Relaxed structures: In2AlN3

One point defect at a time was put into In2AlN3: In-on-Al antisite (site 1 of 2); In vacancy (site 2 of 4); F interstitial. The perfect cell has 36 atoms. Its lattice was held, and the atoms relaxed.

A neutral In-on-Al antisite (site 1 of 2) in In2AlN3 (P3m1), 36-atom cell, relaxed in PBE (VASP):
{"group": "P31m", "cell": {"a": 5.924, "c": 16.828}, "sites": [["Al", "1a", 0, 0, 0.3303], ["Al", "2b", "1/3", "2/3", 0.0067], ["Al", "2b", "1/3", "2/3", 0.3324], ["In", "1a", 0, 0, 0.0049], ["In", "1a", 0, 0, 0.669], ["In", "2b", "1/3", "2/3", 0.6646], ["In", "3c", 0, 0.6597, 0.1706], ["In", "3c", 0, 0.66, 0.8424], ["In", "3c", 0, 0.6684, 0.4901], ["N", "1a", 0, 0, 0.1316], ["N", "1a", 0, 0, 0.4415], ["N", "1a", 0, 0, 0.7991], ["N", "2b", "1/3", "2/3", 0.1189], ["N", "2b", "1/3", "2/3", 0.4436], ["N", "2b", "1/3", "2/3", 0.7925], ["N", "3c", 0, 0.6305, 0.9723], ["N", "3c", 0, 0.6638, 0.3012], ["N", "3c", 0, 0.6696, 0.6186]]}

A neutral In vacancy (site 2 of 4) in In2AlN3 (P3m1), 36-atom cell, spin-polarized, relaxed in PBE (VASP):
{"group": "P31m", "cell": {"a": 5.924, "c": 16.828}, "sites": [["Al", "3c", 0, 0.3303, 0.3282], ["Al", "3c", 0, 0.3327, 0.007], ["In", "1a", 0, 0, 0.1666], ["In", "1a", 0, 0, 0.8438], ["In", "2b", "1/3", "2/3", 0.1661], ["In", "2b", "1/3", "2/3", 0.4929], ["In", "2b", "1/3", "2/3", 0.8461], ["In", "3c", 0, 0.3379, 0.668], ["N", "1a", 0, 0, 0.2979], ["N", "1a", 0, 0, 0.6338], ["N", "1a", 0, 0, 0.9758], ["N", "2b", "1/3", "2/3", 0.2968], ["N", "2b", "1/3", "2/3", 0.6199], ["N", "2b", "1/3", "2/3", 0.9769], ["N", "3c", 0, 0.3329, 0.1185], ["N", "3c", 0, 0.3355, 0.7976], ["N", "3c", 0, 0.3523, 0.4389]]}

A neutral F interstitial in In2AlN3 (P3m1), 36-atom cell, spin-polarized, relaxed in PBE (VASP):
37
Lattice="-5.1303 2.962 0 -5.1303 -2.962 0 0 0 16.8277" pbc="T T T"
Al -5.192 -1.15 0.182
Al -1.89 -0.946 0.182
Al -7.92 -0.615 0.154
N -8.383 -0.882 1.98
N -5.048 -0.955 2.06
N -1.649 -0.919 2.06
In -5.01 1.066 2.736
In -6.759 -1.921 2.902
In -3.34 -1.918 2.902
N -5.067 1.033 5.007
N -6.79 -1.936 5.087
N -3.369 -1.937 5.087
Al -8.514 -0.957 5.585
Al -5.08 -0.936 5.579
Al -6.778 2.006 5.579
N -8.527 -0.965 7.462
N -5.101 -0.953 7.46
N -1.674 -0.966 7.46
In -3.393 -1.951 8.263
In -6.814 -1.95 8.263
In -5.101 1.013 8.284
N -3.451 -1.992 10.434
N -5.157 0.981 10.444
N -1.748 0.982 10.434
In -5.163 -0.999 11.255
In -1.744 -0.996 11.255
In -3.454 1.964 11.292
N -5.231 -1.042 13.406
N -1.815 -1.034 13.406
N -3.548 1.91 13.451
In -3.529 -2.015 14.261
In -5.298 0.899 14.309
In -1.807 0.927 14.261
F -4.102 1.59 16.121
N -3.513 -1.743 16.436
N -6.154 0.405 16.404
N -1.564 0.805 16.436
